Relaxed structures: HoOF

Films of HoOF with (0001) faces were cut to different thicknesses. Each has the bulk's composition, and bare surfaces. The in-plane lattice was held at the bulk's, and all atoms relaxed.

The (0001) surface of HoOF (R-3m), 6.3 Å film, spin-polarized, relaxed in PBEsol:
6
Lattice="3.7743 0 0 -1.8871 3.2686 0 0 0 17.604" pbc="T T F"
O 0 2.179 6.535
Ho 0 0 7.11
F 1.887 1.09 8.176
F 0 0 9.428
Ho 1.887 1.09 10.494
O 0 2.179 11.069

The (0001) surface of HoOF (R-3m), 6.3 Å film, spin-polarized, relaxed in r2SCAN:
6
Lattice="3.7938 0 0 -1.8969 3.2855 0 0 0 17.604" pbc="T T F"
O 0 2.19 6.536
Ho 0 0 7.107
F 1.897 1.095 8.174
F 0 0 9.43
Ho 1.897 1.095 10.497
O 0 2.19 11.068

The (0001) surface of HoOF (R-3m), 12.5 Å film, spin-polarized, relaxed in PBEsol:
12
Lattice="3.7743 0 0 -1.8871 3.2686 0 0 0 23.874" pbc="T T F"
O 0 2.179 6.523
Ho 0 0 7.113
F 1.887 1.09 8.153
F 0 0 9.482
Ho 1.887 1.09 10.531
O 0 2.179 11.096
O 1.887 1.09 12.778
Ho 0 2.179 13.343
F 0 0 14.392
F 0 2.179 15.721
Ho 0 0 16.761
O 1.887 1.09 17.35

The (0001) surface of HoOF (R-3m), 18.8 Å film, spin-polarized, relaxed in PBEsol:
18
Lattice="3.7743 0 0 -1.8871 3.2686 0 0 0 30.1439" pbc="T T F"
O 0 2.179 6.531
Ho 0 0 7.111
F 1.887 1.09 8.16
F 0 0 9.473
Ho 1.887 1.09 10.534
O 0 2.179 11.101
O 1.887 1.09 12.772
Ho 0 2.179 13.338
F 0 0 14.383
F 0 2.179 15.761
Ho 0 0 16.806
O 1.887 1.09 17.372
O 0 0 19.043
Ho 1.887 1.09 19.609
F 0 2.179 20.671
F 1.887 1.09 21.984
Ho 0 2.179 23.033
O 0 0 23.613
